Relaxed structures: Sn2SSe3

In Sn2SSe3, every Sn atom was replaced by Ti, Ge or Zr. Each began in the structure of Sn2SSe3, and the atoms and the lattice relaxed within its symmetry.

Sn2SSe3 (P-1), relaxed in rev-vdW-DF2 (VASP):
{"group": "P-1", "cell": {"a": 6.611, "b": 7.626, "c": 7.626, "alpha": 60.01, "beta": 89.69, "gamma": 72.95}, "sites": [["S", "2i", 0.2325, 0.5056, 0.8714], ["Se", "2i", 0.2575, 0.9963, 0.8747], ["Se", "2i", 0.2589, 0.4958, 0.3752], ["Se", "2i", 0.2593, 0.9968, 0.3765], ["Sn", "2i", 0.0009, 0.2528, 0.0001], ["Sn", "2i", 0.0014, 0.7484, 0.5021]]}

Ti2SSe3 (P-1), relaxed in rev-vdW-DF2 (VASP):
{"group": "P-1", "cell": {"a": 6.551, "b": 6.957, "c": 6.963, "alpha": 60.04, "beta": 74.76, "gamma": 73.16}, "sites": [["S", "2i", 0.2235, 0.3712, 0.1357], ["Se", "2i", 0.2513, 0.8681, 0.1258], ["Se", "2i", 0.2529, 0.3667, 0.6286], ["Se", "2i", 0.2539, 0.867, 0.6281], ["Ti", "2i", 0.0005, 0.7472, 0.0012], ["Ti", "2i", 0.0037, 0.2535, 0.4893]]}

Zr2SSe3 (P-1), held on the lattice of Sn2SSe3, relaxed in r2SCAN+D3(BJ) (VASP):
{"group": "P-1", "cell": {"a": 6.641, "b": 7.565, "c": 7.566, "alpha": 60.01, "beta": 73.17, "gamma": 89.7}, "sites": [["S", "2i", 0.2216, 0.8685, 0.5093], ["Se", "2i", 0.2487, 0.8742, 0.9996], ["Se", "2i", 0.2508, 0.3747, 0.9984], ["Se", "2i", 0.2512, 0.3745, 0.4995], ["Zr", "2i", 0.001, 0, 0.7462], ["Zr", "2i", 0.0035, 0.5032, 0.7476]]}

Zr2SSe3 (P-1), held on the lattice of Sn2SSe3, relaxed in rev-vdW-DF2 (VASP):
{"group": "P-1", "cell": {"a": 6.606, "b": 7.627, "c": 7.628, "alpha": 60.01, "beta": 89.68, "gamma": 72.91}, "sites": [["S", "2i", 0.2226, 0.5088, 0.8686], ["Se", "2i", 0.2509, 0.9989, 0.8746], ["Se", "2i", 0.2531, 0.9976, 0.375], ["Se", "2i", 0.2535, 0.4986, 0.375], ["Zr", "2i", 0.0017, 0.7459, 0], ["Zr", "2i", 0.0045, 0.7472, 0.5036]]}
